Relaxed structures: Al2O3

In Al2O3, one Al atom in 16 was replaced by Mn, Pt or Au. All runs used one cell of 40 atoms, in which the atoms and the lattice relaxed.

Al2O3 (R-3c), relaxed in r2SCAN (VASP):
{"group": "R-3c", "cell": {"a": 4.756, "c": 12.986}, "sites": [["Al", "12c", 0, 0, 0.1482], ["O", "18e", 0, 0.3063, 0.75]]}

Mn substituting for Al in Al2O3 (R-3c), 1 in 16, spin-polarized, relaxed in r2SCAN (VASP):
40
Lattice="-0.0108 -5.4964 -4.3203 -4.7558 2.7583 -4.345 4.7974 2.7947 -4.3677" pbc="T T T"
Al 0.029 0.047 -11.105
O 0.756 -1.204 -9.781
O -1.437 0.033 -9.775
O 0.755 1.309 -9.796
Al 0.038 2.794 -8.953
Al -2.369 -1.346 -8.938
Al 2.408 -1.329 -8.937
Al 0.02 0.028 -8.451
O 1.5 2.806 -7.653
O -3.114 -2.623 -7.594
O 1.669 -2.606 -7.597
O -0.91 -1.361 -7.604
O 3.862 -1.343 -7.606
O -3.101 -0.096 -7.616
O 1.67 -0.078 -7.602
O -0.696 1.514 -7.605
O -0.693 4.054 -7.621
Al 0.016 -2.738 -6.754
Al -2.356 1.39 -6.777
Al 2.403 1.429 -6.769
Al -2.394 -1.385 -6.287
Al 2.413 -1.341 -6.287
Al 0.031 2.806 -6.305
O -1.696 0.116 -5.462
O 1.032 1.53 -5.482
O 0.728 -4.007 -5.43
O -1.459 -2.739 -5.418
O 0.753 -1.509 -5.445
O 3.121 0.132 -5.41
O -3.825 1.387 -5.428
O -1.628 2.655 -5.449
O 3.179 2.703 -5.442
Mn 0.013 0.023 -4.612
Al -0.017 -2.757 -4.077
Al -2.396 1.389 -4.125
Al 2.413 1.419 -4.134
O 1.489 0.028 -3.252
O -0.74 1.274 -3.273
O -0.738 -1.346 -3.149
Al 0.001 -0.019 -1.929

Mn substituting for Al in Al2O3 (R-3c), 1 in 16, spin-polarized, relaxed in PBEsol (VASP):
40
Lattice="-0.01 -5.5174 -4.3291 -4.7697 2.7674 -4.3511 4.8147 2.8049 -4.3768" pbc="T T T"
Al 0.033 0.047 -11.13
O 0.76 -1.208 -9.8
O -1.437 0.032 -9.792
O 0.762 1.311 -9.815
Al -2.374 -1.353 -8.957
Al 2.418 -1.335 -8.956
Al 0.042 2.804 -8.974
Al 0.021 0.027 -8.463
O 1.506 2.815 -7.667
O -3.12 -2.632 -7.609
O 1.676 -2.614 -7.61
O -0.913 -1.369 -7.619
O 3.874 -1.348 -7.622
O -3.106 -0.1 -7.627
O 1.677 -0.081 -7.616
O -0.695 1.523 -7.62
O -0.693 4.067 -7.636
Al 0.017 -2.75 -6.769
Al -2.361 1.395 -6.793
Al 2.411 1.433 -6.784
Al -2.397 -1.39 -6.294
Al 2.421 -1.345 -6.294
Al 0.031 2.816 -6.314
O -1.685 0.116 -5.469
O 1.033 1.531 -5.488
O -1.634 2.662 -5.461
O 3.188 2.709 -5.451
O 0.731 -4.021 -5.441
O -1.46 -2.752 -5.428
O 0.751 -1.512 -5.45
O 3.131 0.134 -5.421
O -3.829 1.389 -5.439
Mn 0.017 0.022 -4.62
Al -0.016 -2.764 -4.081
Al -2.398 1.393 -4.129
Al 2.42 1.424 -4.14
O 1.487 0.026 -3.266
O -0.739 1.274 -3.277
O -0.738 -1.35 -3.151
Al 0 -0.019 -1.933

Pt substituting for Al in Al2O3 (R-3c), 1 in 16, spin-polarized, relaxed in r2SCAN (VASP):
{"group": "R3", "cell": {"a": 9.603, "c": 13.098}, "sites": [["Al", "3a", 0, 0, 0.1487], ["Al", "3a", 0, 0, 0.3522], ["Al", "3a", 0, 0, 0.8551], ["Al", "9b", 0.002, 0.4991, 0.1472], ["Al", "9b", 0.0046, 0.5035, 0.8503], ["Al", "9b", 0.1667, 0.3341, 0.9807], ["Al", "9b", 0.1691, 0.3385, 0.6841], ["O", "9b", 0.0013, 0.3472, 0.7476], ["O", "9b", 0.0021, 0.6542, 0.2516], ["O", "9b", 0.0054, 0.8397, 0.757], ["O", "9b", 0.0141, 0.1988, 0.5787], ["O", "9b", 0.0149, 0.8351, 0.0835], ["O", "9b", 0.1524, 0.0016, 0.2495], ["O", "9b", 0.1679, 0.6811, 0.0839], ["O", "9b", 0.1685, 0.49, 0.5842], ["Pt", "3a", 0, 0, 0.6489]]}

Pt substituting for Al in Al2O3 (R-3c), 1 in 16, spin-polarized, relaxed in PBEsol (VASP):
{"group": "R3", "cell": {"a": 9.634, "c": 13.119}, "sites": [["Al", "3a", 0, 0, 0.1483], ["Al", "3a", 0, 0, 0.3524], ["Al", "3a", 0, 0, 0.8551], ["Al", "9b", 0.0021, 0.4992, 0.1471], ["Al", "9b", 0.0043, 0.5034, 0.8505], ["Al", "9b", 0.1667, 0.3341, 0.9804], ["Al", "9b", 0.1687, 0.338, 0.6842], ["O", "9b", 0.0012, 0.3474, 0.7478], ["O", "9b", 0.0019, 0.6538, 0.2514], ["O", "9b", 0.0055, 0.8402, 0.757], ["O", "9b", 0.0141, 0.1978, 0.5792], ["O", "9b", 0.015, 0.835, 0.0834], ["O", "9b", 0.1522, 0.0015, 0.2494], ["O", "9b", 0.1678, 0.6813, 0.0838], ["O", "9b", 0.1682, 0.4894, 0.584], ["Pt", "3a", 0, 0, 0.6495]]}

Au substituting for Al in Al2O3 (R-3c), 1 in 16, spin-polarized, relaxed in r2SCAN (VASP):
{"group": "R3", "cell": {"a": 9.624, "c": 13.114}, "sites": [["Al", "3a", 0, 0, 0.149], ["Al", "3a", 0, 0, 0.3525], ["Al", "3a", 0, 0, 0.8538], ["Al", "9b", 0.0005, 0.4982, 0.1469], ["Al", "9b", 0.0058, 0.5041, 0.85], ["Al", "9b", 0.1664, 0.3338, 0.9805], ["Al", "9b", 0.1697, 0.3395, 0.6845], ["Au", "3a", 0, 0, 0.6422], ["O", "9b", 0.0017, 0.3477, 0.7473], ["O", "9b", 0.0028, 0.6547, 0.2523], ["O", "9b", 0.007, 0.84, 0.7583], ["O", "9b", 0.0146, 0.2043, 0.5784], ["O", "9b", 0.0151, 0.8354, 0.0839], ["O", "9b", 0.1523, 0.0021, 0.2496], ["O", "9b", 0.1679, 0.6809, 0.0847], ["O", "9b", 0.1694, 0.4913, 0.5845]]}

Au substituting for Al in Al2O3 (R-3c), 1 in 16, spin-polarized, relaxed in PBEsol (VASP):
{"group": "R3", "cell": {"a": 9.656, "c": 13.136}, "sites": [["Al", "3a", 0, 0, 0.1486], ["Al", "3a", 0, 0, 0.3527], ["Al", "3a", 0, 0, 0.8537], ["Al", "9b", 0.0006, 0.4983, 0.1467], ["Al", "9b", 0.0056, 0.5042, 0.8502], ["Al", "9b", 0.1664, 0.3337, 0.9802], ["Al", "9b", 0.1694, 0.3391, 0.6847], ["Au", "3a", 0, 0, 0.6425], ["O", "9b", 0.0015, 0.3479, 0.7475], ["O", "9b", 0.0027, 0.6543, 0.2521], ["O", "9b", 0.0072, 0.8405, 0.7584], ["O", "9b", 0.0147, 0.204, 0.5788], ["O", "9b", 0.0152, 0.8353, 0.0837], ["O", "9b", 0.1521, 0.002, 0.2496], ["O", "9b", 0.1679, 0.6811, 0.0846], ["O", "9b", 0.1692, 0.4907, 0.5844]]}
